Relaxed structures: GeSi2C3

In GeSi2C3, a fraction x of the Si atoms was replaced by Sn. Every composition used one cell of 12 atoms with 4 of these sites, and the atoms and the lattice relaxed.

GeSi2C3 (Cm), relaxed in r2SCAN:
{"group": "Cm", "cell": {"a": 10.47, "b": 3.137, "c": 4.576, "beta": 115.29}, "sites": [["C", "2a", 0.0197, 0, 0.003], ["C", "2a", 0.1673, 0, 0.9704], ["C", "2a", 0.3181, 0, 0.2744], ["Ge", "2a", 0.3468, 0.5, 0.5682], ["Si", "2a", 0.162, 0.5, 0.727], ["Si", "2a", 0.486, 0, 0.2069]]}

Ge2SnSi3C6 (P1), relaxed in PBEsol:
12
Lattice="5.3446 1.5976 -0.0869 3.3357 -1.6063 4.1765 2.0135 -3.202 -4.2598" pbc="T T T"
Ge 2.789 -3.215 -2.452
C 7.806 -3.218 -1.277
C 2.739 -1.595 -1.259
Sn 5.942 0.002 -0.998
Si 5.866 -3.213 -0.934
C 10.381 -3.097 -0.092
C 8.786 -3.201 -0.015
C 5.12 -1.72 0.01
C 3.564 -1.615 0.055
Si 8.332 -1.58 0.903
Si 3.053 -0.028 1.09
Ge 6.141 -1.594 1.733

GeSnSiC3 (P1), relaxed in PBEsol:
12
Lattice="5.4161 1.6279 -0.1188 3.3581 -1.6421 4.2628 2.0711 -3.2857 -4.3873" pbc="T T T"
Ge 8.108 -1.673 -2.635
C 7.943 -3.296 -1.354
C 2.772 -1.651 -1.325
Sn 6.017 0.008 -1.056
Si 6.032 -3.3 -0.877
C 10.52 -3.17 -0.177
C 8.943 -3.182 -0.149
C 3.652 -1.765 -0.049
C 5.217 -1.772 -0.029
Si 8.465 -1.628 0.845
Sn 3.057 -0.041 1.169
Ge 6.225 -1.635 1.744

Ge2Sn3SiC6 (P1), relaxed in PBEsol:
12
Lattice="5.5815 1.6731 -0.2136 3.3843 -1.6741 4.2996 2.1962 -3.3416 -4.5095" pbc="T T T"
C 7.437 -1.676 -4.537
Ge 3.002 -3.334 -2.622
C 8.406 -3.356 -1.601
C 2.848 -1.657 -1.379
Sn 6.158 -3.337 -1.161
Sn 6.273 -0.007 -1.017
C 9.276 -3.454 -0.302
C 3.692 -1.559 -0.088
C 5.213 -1.663 -0.032
Sn 8.63 -1.675 0.821
Si 3.097 0.005 0.908
Ge 6.234 -1.682 1.704

GeSn2C3 (P1), relaxed in r2SCAN:
12
Lattice="6.535 1.6486 -1.6277 2.9408 -1.6698 4.4256 3.6041 -3.3179 -6.0421" pbc="T T T"
C 9.496 -1.682 -7.204
Sn 6.527 -3.315 -5.065
Ge 3.989 -3.322 -3.903
C 11.317 -3.338 -3.453
C 3.903 -1.661 -2.821
Sn 7.378 -3.325 -2.282
Sn 7.373 -0.007 -2.288
C 4.777 -1.668 -1.831
C 5.897 -1.682 -1.156
Sn 9.463 -1.666 -0.645
Ge 6.925 -1.674 0.517
C 6.839 -0.013 1.599

GeSn2C3 (P1), relaxed in PBEsol:
12
Lattice="6.2713 1.6428 -1.417 2.9622 -1.6563 4.4228 3.3135 -3.2913 -5.8278" pbc="T T T"
C 8.953 -1.663 -6.784
Sn 6.249 -3.283 -4.857
Ge 3.725 -3.294 -3.708
C 10.789 -3.303 -3.031
C 3.634 -1.644 -2.615
Sn 7.129 -3.302 -2.088
Sn 7.127 -0.006 -2.094
C 4.516 -1.651 -1.62
C 5.642 -1.666 -0.95
Sn 9.209 -1.644 -0.441
Ge 6.685 -1.655 0.709
C 6.594 -0.005 1.802
